Relaxed structures: SiCl2

In SiCl2, a fraction x of the Si atoms was replaced by Ge. Every composition used one cell of 12 atoms with 4 of these sites, and the atoms and the lattice relaxed.

SiCl2 (Pnma), relaxed in HSE06+D3 (VASP):
{"group": "Pnma", "cell": {"a": 6.795, "b": 3.972, "c": 13.063}, "sites": [["Cl", "4c", 0.184, 0.75, 0.4079], ["Cl", "4c", 0.1998, 0.25, 0.1573], ["Si", "4c", 0.0911, 0.25, 0.0115]]}

SiCl2 (Pnma), relaxed in rev-vdW-DF2 (VASP):
{"group": "Pnma", "cell": {"a": 6.477, "b": 3.977, "c": 12.643}, "sites": [["Cl", "4c", 0.1649, 0.75, 0.4055], ["Cl", "4c", 0.2037, 0.25, 0.166], ["Si", "4c", 0.0949, 0.25, 0.0126]]}

SiCl2 (Pnma), relaxed in r2SCAN+D3(BJ)-ATM (our DFT code):
{"group": "Pnma", "cell": {"a": 6.567, "b": 3.96, "c": 12.809}, "sites": [["Cl", "4c", 0.1717, 0.75, 0.4069], ["Cl", "4c", 0.2017, 0.25, 0.1624], ["Si", "4c", 0.0938, 0.25, 0.0123]]}

SiCl2 (Pnma), relaxed in SCAN+rVV10 (VASP):
{"group": "Pnma", "cell": {"a": 6.458, "b": 3.945, "c": 12.65}, "sites": [["Cl", "4c", 0.1662, 0.75, 0.4067], ["Cl", "4c", 0.2024, 0.25, 0.1647], ["Si", "4c", 0.0949, 0.25, 0.0127]]}

Si3GeCl8 (Pm), relaxed in rVV10 (our DFT code):
{"group": "Pm", "cell": {"a": 6.447, "b": 4.063, "c": 12.617, "beta": 90.47}, "sites": [["Cl", "1a", 0.0422, 0, 0.174], ["Cl", "1a", 0.4109, 0, 0.5956], ["Cl", "1a", 0.5378, 0, 0.3333], ["Cl", "1a", 0.9036, 0, 0.8997], ["Cl", "1b", 0.0821, 0.5, 0.4056], ["Cl", "1b", 0.4576, 0.5, 0.8313], ["Cl", "1b", 0.6, 0.5, 0.0942], ["Cl", "1b", 0.951, 0.5, 0.6673], ["Ge", "1a", 0.1639, 0, 0.0125], ["Si", "1a", 0.6519, 0, 0.4875], ["Si", "1b", 0.3587, 0.5, 0.9863], ["Si", "1b", 0.8402, 0.5, 0.5126]]}

Si3GeCl8 (Pm), relaxed in r2SCAN+D3(BJ) (our DFT code):
{"group": "Pm", "cell": {"a": 6.539, "b": 4.012, "c": 12.794, "beta": 90.22}, "sites": [["Cl", "1a", 0.0461, 0, 0.1684], ["Cl", "1a", 0.4178, 0, 0.5934], ["Cl", "1a", 0.5426, 0, 0.3376], ["Cl", "1a", 0.9141, 0, 0.903], ["Cl", "1b", 0.0748, 0.5, 0.4076], ["Cl", "1b", 0.4557, 0.5, 0.8361], ["Cl", "1b", 0.5896, 0.5, 0.0921], ["Cl", "1b", 0.9462, 0.5, 0.663], ["Ge", "1a", 0.1656, 0, 0.012], ["Si", "1a", 0.653, 0, 0.4878], ["Si", "1b", 0.3556, 0.5, 0.9868], ["Si", "1b", 0.8389, 0.5, 0.5123]]}

Si3GeCl8 (Pm), relaxed in LDA (CP2K):
{"group": "Pm", "cell": {"a": 6.236, "b": 3.953, "c": 12.288, "beta": 90.23}, "sites": [["Cl", "1a", 0.0415, 0, 0.1752], ["Cl", "1a", 0.404, 0, 0.5966], ["Cl", "1a", 0.538, 0, 0.3306], ["Cl", "1a", 0.8999, 0, 0.8999], ["Cl", "1b", 0.09, 0.5, 0.4044], ["Cl", "1b", 0.459, 0.5, 0.829], ["Cl", "1b", 0.6032, 0.5, 0.0955], ["Cl", "1b", 0.9518, 0.5, 0.6701], ["Ge", "1a", 0.1611, 0, 0.0127], ["Si", "1a", 0.6503, 0, 0.4872], ["Si", "1b", 0.358, 0.5, 0.9862], ["Si", "1b", 0.8432, 0.5, 0.5129]]}

SiGeCl4 (Pmn21), relaxed in HSE06+D3 (VASP):
{"group": "Pmn2_1", "cell": {"a": 4.084, "b": 6.794, "c": 13.15}, "sites": [["Cl", "2a", 0, 0.0345, 0.157], ["Cl", "2a", 0, 0.4386, 0.5949], ["Cl", "2a", 0, 0.5587, 0.338], ["Cl", "2a", 0, 0.9157, 0.9091], ["Ge", "2a", 0, 0.6786, 0.4889], ["Si", "2a", 0, 0.139, 0.0121]]}

SiGeCl4 (Pmn21), relaxed in rVV10 (our DFT code):
{"group": "Pmn2_1", "cell": {"a": 4.139, "b": 6.427, "c": 12.666}, "sites": [["Cl", "2a", 0, 0.0354, 0.1678], ["Cl", "2a", 0, 0.4081, 0.5988], ["Cl", "2a", 0, 0.5468, 0.3263], ["Cl", "2a", 0, 0.8976, 0.9059], ["Ge", "2a", 0, 0.6694, 0.4877], ["Si", "2a", 0, 0.1384, 0.0136]]}

SiGeCl4 (Pmn21), relaxed in r2SCAN+D3(BJ) (our DFT code):
{"group": "Pmn2_1", "cell": {"a": 4.07, "b": 6.531, "c": 12.849}, "sites": [["Cl", "2a", 0, 0.0375, 0.1629], ["Cl", "2a", 0, 0.4197, 0.5959], ["Cl", "2a", 0, 0.5529, 0.332], ["Cl", "2a", 0, 0.9064, 0.9079], ["Ge", "2a", 0, 0.6722, 0.4882], ["Si", "2a", 0, 0.1402, 0.0131]]}

SiGeCl4 (Pmn21), relaxed in rev-vdW-DF2 (VASP):
{"group": "Pmn2_1", "cell": {"a": 4.125, "b": 6.459, "c": 12.748}, "sites": [["Cl", "2a", 0, 0.0359, 0.1661], ["Cl", "2a", 0, 0.4122, 0.5977], ["Cl", "2a", 0, 0.5499, 0.3278], ["Cl", "2a", 0, 0.8985, 0.9073], ["Ge", "2a", 0, 0.6719, 0.4877], ["Si", "2a", 0, 0.1376, 0.0135]]}

SiGeCl4 (Pmn21), relaxed in r2SCAN+D3(BJ)-ATM (our DFT code):
{"group": "Pmn2_1", "cell": {"a": 4.073, "b": 6.558, "c": 12.902}, "sites": [["Cl", "2a", 0, 0.0358, 0.1621], ["Cl", "2a", 0, 0.4231, 0.5957], ["Cl", "2a", 0, 0.555, 0.3328], ["Cl", "2a", 0, 0.9058, 0.9082], ["Ge", "2a", 0, 0.6744, 0.4883], ["Si", "2a", 0, 0.1386, 0.0129]]}

SiGeCl4 (Pmn21), relaxed in SCAN+rVV10 (VASP):
{"group": "Pmn2_1", "cell": {"a": 4.051, "b": 6.455, "c": 12.709}, "sites": [["Cl", "2a", 0, 0.0471, 0.1648], ["Cl", "2a", 0, 0.4033, 0.5966], ["Cl", "2a", 0, 0.5434, 0.3294], ["Cl", "2a", 0, 0.9154, 0.9074], ["Ge", "2a", 0, 0.6595, 0.4881], ["Si", "2a", 0, 0.151, 0.0137]]}

SiGeCl4 (Pmn21), relaxed in LDA (CP2K):
{"group": "Pmn2_1", "cell": {"a": 4.005, "b": 6.219, "c": 12.329}, "sites": [["Cl", "2a", 0, 0.0357, 0.1702], ["Cl", "2a", 0, 0.4029, 0.5989], ["Cl", "2a", 0, 0.5464, 0.325], ["Cl", "2a", 0, 0.8944, 0.9046], ["Ge", "2a", 0, 0.6653, 0.4875], ["Si", "2a", 0, 0.1397, 0.0137]]}

SiGe3Cl8 (Pm), relaxed in rVV10 (our DFT code):
{"group": "Pm", "cell": {"a": 6.431, "b": 4.219, "c": 12.67, "beta": 90.55}, "sites": [["Cl", "1a", 0.0442, 0, 0.1757], ["Cl", "1a", 0.4049, 0, 0.5931], ["Cl", "1a", 0.5409, 0, 0.3321], ["Cl", "1a", 0.8921, 0, 0.9025], ["Cl", "1b", 0.0945, 0.5, 0.4012], ["Cl", "1b", 0.4661, 0.5, 0.8247], ["Cl", "1b", 0.6105, 0.5, 0.0992], ["Cl", "1b", 0.9624, 0.5, 0.6733], ["Ge", "1a", 0.1534, 0, 0.0132], ["Ge", "1b", 0.3515, 0.5, 0.9862], ["Ge", "1b", 0.8343, 0.5, 0.5123], ["Si", "1a", 0.6452, 0, 0.4866]]}

SiGe3Cl8 (Pm), relaxed in r2SCAN+D3(BJ) (our DFT code):
{"group": "Pm", "cell": {"a": 6.544, "b": 4.131, "c": 12.86, "beta": 90.44}, "sites": [["Cl", "1a", 0.0483, 0, 0.1693], ["Cl", "1a", 0.4151, 0, 0.5913], ["Cl", "1a", 0.5445, 0, 0.337], ["Cl", "1a", 0.9059, 0, 0.9053], ["Cl", "1b", 0.084, 0.5, 0.4041], ["Cl", "1b", 0.4619, 0.5, 0.8312], ["Cl", "1b", 0.5979, 0.5, 0.0961], ["Cl", "1b", 0.9561, 0.5, 0.6675], ["Ge", "1a", 0.1573, 0, 0.0126], ["Ge", "1b", 0.3482, 0.5, 0.9871], ["Ge", "1b", 0.8329, 0.5, 0.5117], ["Si", "1a", 0.6479, 0, 0.487]]}

SiGe3Cl8 (Pm), relaxed in LDA (CP2K):
{"group": "Pm", "cell": {"a": 6.23, "b": 4.057, "c": 12.334, "beta": 90.32}, "sites": [["Cl", "1a", 0.0437, 0, 0.1763], ["Cl", "1a", 0.4003, 0, 0.5947], ["Cl", "1a", 0.5411, 0, 0.3297], ["Cl", "1a", 0.8918, 0, 0.9019], ["Cl", "1b", 0.0991, 0.5, 0.4009], ["Cl", "1b", 0.4659, 0.5, 0.8243], ["Cl", "1b", 0.6106, 0.5, 0.0994], ["Cl", "1b", 0.9609, 0.5, 0.6744], ["Ge", "1a", 0.1526, 0, 0.0133], ["Ge", "1b", 0.3514, 0.5, 0.9863], ["Ge", "1b", 0.8377, 0.5, 0.5124], ["Si", "1a", 0.6451, 0, 0.4864]]}

GeCl2 (Pnma), relaxed in HSE06+D3 (VASP):
{"group": "Pnma", "cell": {"a": 6.826, "b": 4.205, "c": 13.188}, "sites": [["Cl", "4c", 0.1708, 0.75, 0.4062], ["Cl", "4c", 0.2069, 0.25, 0.1624], ["Ge", "4c", 0.0916, 0.25, 0.0117]]}

GeCl2 (Pnma), relaxed in rVV10 (our DFT code) (doubtful: it relaxed to a cell whose proportions differ from the given one's by over 8%):
{"group": "Pnma", "cell": {"a": 6.418, "b": 4.313, "c": 12.686}, "sites": [["Cl", "4c", 0.1425, 0.75, 0.4022], ["Cl", "4c", 0.2133, 0.25, 0.175], ["Ge", "4c", 0.0974, 0.25, 0.0133]]}

GeCl2 (Pnma), relaxed in r2SCAN+D3(BJ) (our DFT code):
{"group": "Pnma", "cell": {"a": 6.548, "b": 4.197, "c": 12.889}, "sites": [["Cl", "4c", 0.1562, 0.75, 0.4051], ["Cl", "4c", 0.2081, 0.25, 0.1685], ["Ge", "4c", 0.0941, 0.25, 0.0126]]}

GeCl2 (Pnma), relaxed in rev-vdW-DF2 (VASP):
{"group": "Pnma", "cell": {"a": 6.466, "b": 4.29, "c": 12.791}, "sites": [["Cl", "4c", 0.1461, 0.75, 0.4035], ["Cl", "4c", 0.2111, 0.25, 0.1731], ["Ge", "4c", 0.096, 0.25, 0.0131]]}

GeCl2 (Pnma), relaxed in r2SCAN+D3(BJ)-ATM (our DFT code):
{"group": "Pnma", "cell": {"a": 6.576, "b": 4.2, "c": 12.94}, "sites": [["Cl", "4c", 0.1576, 0.75, 0.4053], ["Cl", "4c", 0.208, 0.25, 0.1677], ["Ge", "4c", 0.0938, 0.25, 0.0125]]}

GeCl2 (Pnma), relaxed in SCAN+rVV10 (VASP):
{"group": "Pnma", "cell": {"a": 6.488, "b": 4.176, "c": 12.798}, "sites": [["Cl", "4c", 0.1517, 0.75, 0.4064], ["Cl", "4c", 0.2052, 0.25, 0.1712], ["Ge", "4c", 0.0941, 0.25, 0.0136]]}

GeCl2 (Pnma), relaxed in LDA (CP2K):
{"group": "Pnma", "cell": {"a": 6.234, "b": 4.114, "c": 12.354}, "sites": [["Cl", "4c", 0.1422, 0.75, 0.4017], ["Cl", "4c", 0.2123, 0.25, 0.1755], ["Ge", "4c", 0.0983, 0.25, 0.0133]]}
